Relaxed structures: Cu11Al

Films of Cu11Al with (10-10) faces were cut to different thicknesses. Each has the bulk's composition, and bare surfaces. Indices refer to the conventional cell of the ordered crystal (P-62m). On the hexagonal axes of the simpler crystal in which Al and Cu aren't told apart, (10-10) is of the type {11-20}. The in-plane lattice was held at the bulk's, and all atoms relaxed.

Cu11Al (P-62m), relaxed in r2SCAN+D3(BJ):
{"group": "P-62m", "cell": {"a": 4.371, "c": 8.254}, "sites": [["Al", "1b", 0, 0, 0.5], ["Cu", "1a", 0, 0, 0], ["Cu", "2c", "1/3", "2/3", 0], ["Cu", "2d", "1/3", "2/3", 0.5], ["Cu", "6i", 0, 0.334, 0.2481]]}

The (10-10) surface of Cu11Al (P-62m), 3.8 Å film, relaxed in r2SCAN:
12
Lattice="4.4049 0 0 0 8.3223 0 0 0 15.5425" pbc="T T F"
Cu 0.002 0 6.575
Cu 2.955 2.056 6.564
Cu 4.361 4.161 6.555
Cu 2.955 6.266 6.564
Cu 2.192 0 7.771
Cu 0.749 2.077 7.771
Al 2.195 4.161 7.771
Cu 0.749 6.246 7.771
Cu 0.002 0 8.968
Cu 2.955 2.056 8.978
Cu 4.361 4.161 8.987
Cu 2.955 6.266 8.978

The (10-10) surface of Cu11Al (P-62m), 3.8 Å film, relaxed in PBEsol:
12
Lattice="4.3898 0 0 0 8.2926 0 0 0 15.5425" pbc="T T F"
Cu 0.004 0 6.576
Cu 2.944 2.048 6.566
Cu 4.347 4.146 6.555
Cu 2.944 6.245 6.566
Cu 2.186 0 7.771
Cu 0.744 2.07 7.771
Al 2.185 4.146 7.771
Cu 0.744 6.223 7.771
Cu 0.004 0 8.966
Cu 2.944 2.048 8.977
Cu 4.347 4.146 8.987
Cu 2.944 6.245 8.977

The (10-10) surface of Cu11Al (P-62m), 3.8 Å film, relaxed in r2SCAN+D3(BJ):
12
Lattice="4.3707 0 0 0 8.2541 0 0 0 15.5425" pbc="T T F"
Cu 2.916 2.04 6.55
Cu 4.343 4.127 6.54
Cu 2.916 6.214 6.55
Cu 0.019 0 6.563
Cu 2.191 0 7.771
Cu 0.727 2.061 7.771
Al 2.191 4.127 7.771
Cu 0.727 6.193 7.771
Cu 0.019 0 8.979
Cu 2.916 2.04 8.993
Cu 4.343 4.127 9.002
Cu 2.916 6.214 8.993

The (10-10) surface of Cu11Al (P-62m), 7.6 Å film, relaxed in r2SCAN:
24
Lattice="4.4049 0 0 0 8.3223 0 0 0 19.3436" pbc="T T F"
Cu 4.39 0 6.617
Cu 2.963 2.053 6.599
Cu 4.365 4.161 6.571
Cu 2.963 6.27 6.599
Cu 2.186 0 7.747
Cu 0.743 2.078 7.711
Al 2.198 4.161 7.692
Cu 0.743 6.244 7.711
Cu 0.013 0 9.056
Cu 2.923 2.069 9.068
Cu 0.018 4.161 9.073
Cu 2.923 6.253 9.068
Cu 2.215 0 10.288
Cu 0.721 2.069 10.276
Cu 2.221 4.161 10.27
Cu 0.721 6.253 10.276
Cu 4.388 0 11.597
Cu 2.946 2.078 11.632
Cu 2.946 6.244 11.632
Al 4.4 4.161 11.651
Cu 2.188 0 12.727
Cu 0.761 2.053 12.744
Cu 0.761 6.27 12.744
Cu 2.162 4.161 12.773

The (10-10) surface of Cu11Al (P-62m), 7.6 Å film, relaxed in PBEsol:
24
Lattice="4.3898 0 0 0 8.2926 0 0 0 19.3436" pbc="T T F"
Cu 4.376 0 6.622
Cu 2.953 2.045 6.606
Cu 4.351 4.146 6.573
Cu 2.953 6.248 6.606
Cu 0.739 2.07 7.718
Al 2.189 4.146 7.699
Cu 0.739 6.223 7.718
Cu 2.179 0 7.754
Cu 0.011 0 9.058
Cu 2.916 2.062 9.072
Cu 0.017 4.146 9.073
Cu 2.916 6.231 9.072
Cu 2.206 0 10.286
Cu 0.721 2.062 10.272
Cu 2.212 4.146 10.271
Cu 0.721 6.231 10.272
Cu 4.374 0 11.59
Cu 2.934 2.07 11.625
Al 4.384 4.146 11.645
Cu 2.934 6.223 11.625
Cu 2.181 0 12.722
Cu 0.758 2.045 12.737
Cu 0.758 6.248 12.737
Cu 2.156 4.146 12.77

The (10-10) surface of Cu11Al (P-62m), 7.6 Å film, relaxed in r2SCAN+D3(BJ):
24
Lattice="4.3707 0 0 0 8.2541 0 0 0 19.3436" pbc="T T F"
Cu 4.37 0 6.605
Cu 2.927 2.034 6.585
Cu 4.344 4.127 6.554
Cu 2.927 6.22 6.585
Cu 0.727 2.063 7.717
Al 2.194 4.127 7.696
Cu 0.727 6.191 7.717
Cu 2.178 0 7.751
Cu 0.019 0 9.054
Cu 2.894 2.053 9.065
Cu 0.025 4.127 9.071
Cu 2.894 6.201 9.065
Cu 2.204 0 10.29
Cu 0.708 2.053 10.279
Cu 2.211 4.127 10.273
Cu 0.708 6.201 10.279
Cu 4.363 0 11.593
Cu 2.912 2.063 11.627
Al 0.009 4.127 11.647
Cu 2.912 6.191 11.627
Cu 2.184 0 12.739
Cu 0.742 2.034 12.759
Cu 2.158 4.127 12.79
Cu 0.742 6.22 12.759

The (10-10) surface of Cu11Al (P-62m), 11.4 Å film, relaxed in r2SCAN:
36
Lattice="4.4049 0 0 0 8.3223 0 0 0 23.1448" pbc="T T F"
Cu 4.377 0 6.616
Cu 2.966 2.049 6.591
Cu 4.352 4.161 6.568
Cu 2.966 6.273 6.591
Cu 2.174 0 7.746
Cu 0.75 2.072 7.712
Al 2.186 4.161 7.689
Cu 0.75 6.25 7.712
Cu 4.404 0 9.06
Cu 2.934 2.069 9.054
Cu 0.02 4.161 9.052
Cu 2.934 6.253 9.054
Cu 2.193 0 10.306
Cu 0.738 2.066 10.292
Cu 2.224 4.161 10.279
Cu 0.738 6.256 10.292
Cu 4.392 0 11.572
Cu 2.935 2.071 11.572
Al 0.021 4.161 11.572
Cu 2.935 6.252 11.572
Cu 2.193 0 12.839
Cu 0.738 2.066 12.853
Cu 2.224 4.161 12.865
Cu 0.738 6.256 12.853
Cu 4.404 0 14.085
Cu 2.934 2.069 14.091
Cu 0.02 4.161 14.093
Cu 2.934 6.253 14.091
Cu 2.174 0 15.399
Cu 0.75 2.072 15.433
Cu 0.75 6.25 15.433
Al 2.186 4.161 15.456
Cu 4.377 0 16.529
Cu 2.966 2.049 16.554
Cu 4.352 4.161 16.576
Cu 2.966 6.273 16.554

The (10-10) surface of Cu11Al (P-62m), 11.4 Å film, relaxed in PBEsol:
36
Lattice="4.3898 0 0 0 8.2926 0 0 0 23.1448" pbc="T T F"
Cu 4.365 0 6.63
Cu 2.954 2.042 6.606
Cu 4.339 4.146 6.579
Cu 2.954 6.251 6.606
Cu 0.746 2.065 7.727
Al 2.178 4.146 7.7
Cu 0.746 6.227 7.727
Cu 2.169 0 7.761
Cu 0 0 9.068
Cu 2.925 2.061 9.064
Cu 0.018 4.146 9.059
Cu 2.925 6.231 9.064
Cu 2.186 0 10.311
Cu 0.736 2.059 10.296
Cu 2.214 4.146 10.283
Cu 0.736 6.234 10.296
Cu 4.379 0 11.572
Cu 2.923 2.063 11.572
Al 0.019 4.146 11.572
Cu 2.923 6.229 11.572
Cu 2.186 0 12.834
Cu 0.736 2.059 12.849
Cu 0.736 6.234 12.849
Cu 2.214 4.146 12.861
Cu 0 0 14.077
Cu 2.925 2.061 14.081
Cu 0.018 4.146 14.086
Cu 2.925 6.231 14.081
Cu 2.169 0 15.383
Cu 0.746 2.065 15.418
Al 2.178 4.146 15.445
Cu 0.746 6.227 15.418
Cu 4.365 0 16.515
Cu 2.954 2.042 16.539
Cu 2.954 6.251 16.539
Cu 4.339 4.146 16.566

The (10-10) surface of Cu11Al (P-62m), 11.4 Å film, relaxed in r2SCAN+D3(BJ):
36
Lattice="4.3707 0 0 0 8.2541 0 0 0 23.1448" pbc="T T F"
Cu 4.356 0 6.617
Cu 2.93 2.031 6.589
Cu 4.33 4.127 6.566
Cu 2.93 6.223 6.589
Cu 0.736 2.057 7.73
Al 2.179 4.127 7.702
Cu 0.736 6.197 7.73
Cu 2.166 0 7.764
Cu 0.003 0 9.068
Cu 2.907 2.053 9.061
Cu 0.023 4.127 9.06
Cu 2.907 6.201 9.061
Cu 2.181 0 10.312
Cu 0.729 2.049 10.299
Cu 2.209 4.127 10.286
Cu 0.729 6.205 10.299
Cu 4.363 0 11.572
Cu 2.909 2.055 11.572
Al 0.024 4.127 11.572
Cu 2.909 6.199 11.572
Cu 2.181 0 12.832
Cu 0.729 2.049 12.845
Cu 0.729 6.205 12.845
Cu 2.209 4.127 12.859
Cu 0.003 0 14.077
Cu 2.907 2.053 14.083
Cu 0.023 4.127 14.085
Cu 2.907 6.201 14.083
Cu 2.166 0 15.381
Cu 0.736 2.057 15.415
Al 2.179 4.127 15.443
Cu 0.736 6.197 15.415
Cu 4.356 0 16.528
Cu 2.93 2.031 16.556
Cu 4.33 4.127 16.578
Cu 2.93 6.223 16.556
